Relaxed structures: Re2O4Cl5

Biaxial strain was applied to Re2O4Cl5 in the (001) plane. Positive strain is tensile. The atoms and the rest of the lattice relaxed, so that the only stress is the imposed one.

Re2O4Cl5 (P1), spin-polarized, relaxed in r2SCAN+rVV10 (VASP):
11
Lattice="0.4454 -5.5207 -0.0145 5.926 -0.0096 0.0036 2.6327 -1.2075 7.1623" pbc="T T T"
Re 5.918 -0.055 0.012
O 5.632 -4.53 1.078
Cl 1.267 -1.289 1.452
Cl 3.039 -3.881 2.72
O 4.533 -1.145 3.441
O 5.924 -3.458 4.049
Re 4.381 -2.737 4.026
Cl 8.058 -6.064 5.184
O 3.737 -2.691 5.639
Cl 4.94 -5.557 6.625
Cl 7.071 -3.001 7.117

Re2O4Cl5 (P1), spin-polarized, relaxed in rev-vdW-DF2 (VASP):
11
Lattice="0.4388 -5.5667 -0.0002 5.9586 0.0001 0.0001 2.6408 -1.2326 7.2386" pbc="T T T"
Re 5.953 -0.04 0.006
O 5.647 -4.554 1.097
Cl 1.285 -1.285 1.448
Cl 3.04 -3.926 2.77
O 4.551 -1.173 3.473
O 5.949 -3.506 4.101
Re 4.394 -2.774 4.073
Cl 8.086 -6.114 5.265
O 3.748 -2.715 5.7
Cl 4.947 -5.611 6.712
Cl 7.117 -3.025 7.186

Re2O4Cl5 (P1), -0.75% biaxial strain in the (001) plane, spin-polarized, relaxed in r2SCAN+rVV10 (VASP):
11
Lattice="0.4425 -5.4741 -0.0071 5.8838 -0.0098 0.004 2.6145 -1.2067 7.2017" pbc="T T T"
Re 5.874 -0.048 0.01
O 5.596 -4.468 1.084
Cl 1.241 -1.302 1.451
Cl 3.016 -3.859 2.735
O 4.507 -1.132 3.478
O 5.895 -3.449 4.079
Re 4.353 -2.726 4.055
Cl 8.008 -5.998 5.226
O 3.703 -2.691 5.667
Cl 4.934 -5.529 6.675
Cl 6.989 -2.973 7.149

Re2O4Cl5 (P1), -0.75% biaxial strain in the (001) plane, spin-polarized, relaxed in rev-vdW-DF2 (VASP):
11
Lattice="0.4358 -5.5247 0.0085 5.9141 -0.0002 -0.0014 2.6193 -1.2349 7.2777" pbc="T T T"
Re 5.907 -0.034 0.002
O 5.604 -4.501 1.101
Cl 1.265 -1.293 1.449
Cl 3.01 -3.909 2.788
O 4.523 -1.163 3.51
O 5.917 -3.5 4.126
Re 4.363 -2.767 4.102
Cl 8.029 -6.057 5.306
O 3.715 -2.716 5.729
Cl 4.932 -5.584 6.765
Cl 7.033 -3.005 7.215

Re2O4Cl5 (P1), +0.75% biaxial strain in the (001) plane, spin-polarized, relaxed in r2SCAN+rVV10 (VASP):
11
Lattice="0.4491 -5.5569 -0.0218 5.9727 -0.0099 0.0047 2.6546 -1.2065 7.1235" pbc="T T T"
Re 5.967 -0.063 0.016
O 5.675 -4.581 1.075
Cl 1.289 -1.279 1.453
Cl 3.069 -3.896 2.702
O 4.563 -1.154 3.406
O 5.958 -3.462 4.021
Re 4.414 -2.743 3.997
Cl 8.119 -6.116 5.145
O 3.772 -2.689 5.611
Cl 4.954 -5.578 6.575
Cl 7.157 -3.023 7.086

Re2O4Cl5 (P1), +1.5% biaxial strain in the (001) plane, spin-polarized, relaxed in r2SCAN+rVV10 (VASP):
11
Lattice="0.4528 -5.5954 -0.0297 6.0171 -0.0104 0.0072 2.6772 -1.2029 7.0857" pbc="T T T"
Re 6.012 -0.072 0.022
O 5.71 -4.639 1.073
Cl 1.311 -1.264 1.456
Cl 3.095 -3.91 2.69
O 4.593 -1.16 3.369
O 5.992 -3.465 3.991
Re 4.448 -2.746 3.969
Cl 8.174 -6.177 5.107
O 3.813 -2.682 5.585
Cl 4.963 -5.593 6.526
Cl 7.251 -3.052 7.058

Re2O4Cl5 (P1), +1.5% biaxial strain in the (001) plane, spin-polarized, relaxed in rev-vdW-DF2 (VASP):
11
Lattice="0.446 -5.6471 -0.02 6.0481 -0.0007 0.0008 2.6814 -1.2231 7.1601" pbc="T T T"
Re 6.046 -0.055 0.013
O 5.73 -4.664 1.087
Cl 1.325 -1.268 1.45
Cl 3.098 -3.955 2.732
O 4.604 -1.187 3.399
O 6.015 -3.509 4.044
Re 4.457 -2.783 4.014
Cl 8.199 -6.22 5.18
O 3.814 -2.708 5.641
Cl 4.973 -5.658 6.606
Cl 7.285 -3.064 7.12

Re2O4Cl5 (P1), +1.5% biaxial strain in the (001) plane, other dimensions held, spin-polarized, relaxed in r2SCAN+rVV10 (VASP):
11
Lattice="0.4525 -5.5982 -0.0142 6.0172 -0.01 0.0046 2.6743 -1.2255 7.1659" pbc="T T T"
Re 6.014 -0.068 0.013
O 5.711 -4.638 1.08
Cl 1.302 -1.274 1.448
Cl 3.091 -3.916 2.736
O 4.595 -1.176 3.433
O 5.985 -3.487 4.049
Re 4.443 -2.764 4.028
Cl 8.184 -6.186 5.191
O 3.808 -2.704 5.645
Cl 4.971 -5.626 6.626
Cl 7.241 -3.062 7.121

Re2O4Cl5 (P1), +1.5% biaxial strain in the (001) plane, other dimensions held, spin-polarized, relaxed in rev-vdW-DF2 (VASP):
11
Lattice="0.4457 -5.6499 -0.0002 6.0482 -0.0002 -0.0001 2.6804 -1.2512 7.2388" pbc="T T T"
Re 6.048 -0.047 0.007
O 5.736 -4.657 1.102
Cl 1.317 -1.274 1.441
Cl 3.093 -3.97 2.78
O 4.611 -1.213 3.46
O 6.006 -3.543 4.106
Re 4.453 -2.809 4.073
Cl 8.211 -6.232 5.27
O 3.807 -2.733 5.699
Cl 4.982 -5.692 6.706
Cl 7.276 -3.074 7.189
